Relaxed structures: Au8In2SnPbSb4

Shear strain was applied to Au8In2SnPbSb4 between [100] and [010]. The strain is the decrease of the right angle between them, in hundredths of a radian. Indices refer to the conventional cell of the ordered crystal (Cmmm). On the tetragonal axes of the simpler crystal in which Pb and Sn aren't told apart, [010] is of the type <001> and [100] is of the type <110>. Only the atoms relaxed in the strained cells.

Au8In2SnPbSb4 (Cmmm), relaxed in r2SCAN:
{"group": "Cmmm", "cell": {"a": 8.069, "b": 11.408, "c": 8.131}, "sites": [["Au", "4i", 0, 0.2494, 0], ["Au", "4j", 0, 0.2565, 0.5], ["Au", "8o", 0.2444, 0.5, 0.2439], ["In", "2a", 0, 0, 0], ["In", "2c", 0, 0.5, 0.5], ["Pb", "2d", 0, 0, 0.5], ["Sb", "8m", 0.25, 0.25, 0.2503], ["Sn", "2b", 0, 0.5, 0]]}

Au8In2SnPbSb4 (Cmmm), relaxed in PBEsol:
{"group": "Cmmm", "cell": {"a": 7.995, "b": 11.307, "c": 8.071}, "sites": [["Au", "4i", 0, 0.2492, 0], ["Au", "4j", 0, 0.2563, 0.5], ["Au", "8o", 0.2445, 0.5, 0.2443], ["In", "2a", 0, 0, 0], ["In", "2c", 0, 0.5, 0.5], ["Pb", "2d", 0, 0, 0.5], ["Sb", "8m", 0.25, 0.25, 0.2503], ["Sn", "2b", 0, 0.5, 0]]}

Au8In2SnPbSb4 (Cmmm), relaxed in HSE06:
{"group": "Cmmm", "cell": {"a": 8.064, "b": 11.437, "c": 8.129}, "sites": [["Au", "4i", 0, 0.2498, 0], ["Au", "4j", 0, 0.2563, 0.5], ["Au", "8o", 0.2441, 0.5, 0.2439], ["In", "2a", 0, 0, 0], ["In", "2c", 0, 0.5, 0.5], ["Pb", "2d", 0, 0, 0.5], ["Sb", "8m", 0.25, 0.25, 0.25], ["Sn", "2b", 0, 0.5, 0]]}

Au8In2SnPbSb4 (Cmmm), +1.5% shear strain between [100] and [010], relaxed in r2SCAN:
{"group": "P2/m", "cell": {"a": 6.937, "b": 8.132, "c": 7.036, "beta": 109.46}, "sites": [["Au", "2m", 0.2496, 0, 0.7509], ["Au", "2n", 0.2563, 0.5, 0.7434], ["Au", "4o", 0.2557, 0.2439, 0.2556], ["In", "1a", 0, 0, 0], ["In", "1h", 0.5, 0.5, 0.5], ["Pb", "1b", 0, 0.5, 0], ["Sb", "2j", 0.5, 0.2505, 0], ["Sb", "2k", 0, 0.25, 0.5], ["Sn", "1g", 0.5, 0, 0.5]]}

Au8In2SnPbSb4 (Cmmm), +1.5% shear strain between [100] and [010], relaxed in PBEsol:
{"group": "P2/m", "cell": {"a": 6.875, "b": 8.07, "c": 6.973, "beta": 109.47}, "sites": [["Au", "2m", 0.2495, 0, 0.7511], ["Au", "2n", 0.2562, 0.5, 0.7435], ["Au", "4o", 0.2555, 0.2443, 0.2554], ["In", "1a", 0, 0, 0], ["In", "1h", 0.5, 0.5, 0.5], ["Pb", "1b", 0, 0.5, 0], ["Sb", "2j", 0.5, 0.2506, 0], ["Sb", "2k", 0, 0.25, 0.5], ["Sn", "1g", 0.5, 0, 0.5]]}

Au8In2SnPbSb4 (Cmmm), +1.5% shear strain between [100] and [010], relaxed in HSE06:
{"group": "P2/m", "cell": {"a": 6.951, "b": 8.124, "c": 7.049, "beta": 109.61}, "sites": [["Au", "2m", 0.25, 0, 0.7507], ["Au", "2n", 0.256, 0.5, 0.7434], ["Au", "4o", 0.2558, 0.2439, 0.2557], ["In", "1a", 0, 0, 0], ["In", "1h", 0.5, 0.5, 0.5], ["Pb", "1b", 0, 0.5, 0], ["Sb", "2j", 0.5, 0.2504, 0], ["Sb", "2k", 0, 0.2496, 0.5], ["Sn", "1g", 0.5, 0, 0.5]]}

Au8In2SnPbSb4 (Cmmm), +3% shear strain between [100] and [010], relaxed in r2SCAN:
{"group": "P2/m", "cell": {"a": 6.887, "b": 8.132, "c": 7.085, "beta": 109.46}, "sites": [["Au", "2m", 0.2499, 0, 0.7511], ["Au", "2n", 0.2562, 0.5, 0.7433], ["Au", "4o", 0.2557, 0.2439, 0.2555], ["In", "1a", 0, 0, 0], ["In", "1h", 0.5, 0.5, 0.5], ["Pb", "1b", 0, 0.5, 0], ["Sb", "2j", 0.5, 0.2507, 0], ["Sb", "2k", 0, 0.2498, 0.5], ["Sn", "1g", 0.5, 0, 0.5]]}

Au8In2SnPbSb4 (Cmmm), +3% shear strain between [100] and [010], relaxed in PBEsol:
{"group": "P2/m", "cell": {"a": 6.826, "b": 8.07, "c": 7.022, "beta": 109.48}, "sites": [["Au", "2m", 0.2498, 0, 0.7514], ["Au", "2n", 0.256, 0.5, 0.7434], ["Au", "4o", 0.2555, 0.2443, 0.2553], ["In", "1a", 0, 0, 0], ["In", "1h", 0.5, 0.5, 0.5], ["Pb", "1b", 0, 0.5, 0], ["Sb", "2j", 0.5, 0.2508, 0], ["Sb", "2k", 0, 0.2498, 0.5], ["Sn", "1g", 0.5, 0, 0.5]]}

Au8In2SnPbSb4 (Cmmm), +3% shear strain between [100] and [010], relaxed in HSE06:
{"group": "P2/m", "cell": {"a": 6.901, "b": 8.124, "c": 7.099, "beta": 109.61}, "sites": [["Au", "2m", 0.2505, 0, 0.7511], ["Au", "2n", 0.2557, 0.5, 0.7432], ["Au", "4o", 0.2559, 0.2439, 0.2556], ["In", "1a", 0, 0, 0], ["In", "1h", 0.5, 0.5, 0.5], ["Pb", "1b", 0, 0.5, 0], ["Sb", "2j", 0.5, 0.2507, 0], ["Sb", "2k", 0, 0.2493, 0.5], ["Sn", "1g", 0.5, 0, 0.5]]}

Au8In2SnPbSb4 (Cmmm), +4.5% shear strain between [100] and [010], relaxed in r2SCAN:
{"group": "P2/m", "cell": {"a": 6.838, "b": 8.132, "c": 7.134, "beta": 109.47}, "sites": [["Au", "2m", 0.2501, 0, 0.7513], ["Au", "2n", 0.2561, 0.5, 0.7433], ["Au", "4o", 0.2557, 0.2439, 0.2554], ["In", "1a", 0, 0, 0], ["In", "1h", 0.5, 0.5, 0.5], ["Pb", "1b", 0, 0.5, 0], ["Sb", "2j", 0.5, 0.2508, 0], ["Sb", "2k", 0, 0.2496, 0.5], ["Sn", "1g", 0.5, 0, 0.5]]}

Au8In2SnPbSb4 (Cmmm), +4.5% shear strain between [100] and [010], relaxed in PBEsol:
{"group": "P2/m", "cell": {"a": 6.778, "b": 8.07, "c": 7.071, "beta": 109.49}, "sites": [["Au", "2m", 0.2501, 0, 0.7515], ["Au", "2n", 0.256, 0.5, 0.7433], ["Au", "4o", 0.2556, 0.2442, 0.2552], ["In", "1a", 0, 0, 0], ["In", "1h", 0.5, 0.5, 0.5], ["Pb", "1b", 0, 0.5, 0], ["Sb", "2j", 0.5, 0.2509, 0], ["Sb", "2k", 0, 0.2497, 0.5], ["Sn", "1g", 0.5, 0, 0.5]]}

Au8In2SnPbSb4 (Cmmm), +4.5% shear strain between [100] and [010], relaxed in HSE06:
{"group": "P2/m", "cell": {"a": 6.852, "b": 8.124, "c": 7.149, "beta": 109.62}, "sites": [["Au", "2m", 0.251, 0, 0.7515], ["Au", "2n", 0.2555, 0.5, 0.743], ["Au", "4o", 0.2559, 0.2439, 0.2555], ["In", "1a", 0, 0, 0], ["In", "1h", 0.5, 0.5, 0.5], ["Pb", "1b", 0, 0.5, 0], ["Sb", "2j", 0.5, 0.251, 0], ["Sb", "2k", 0, 0.2489, 0.5], ["Sn", "1g", 0.5, 0, 0.5]]}
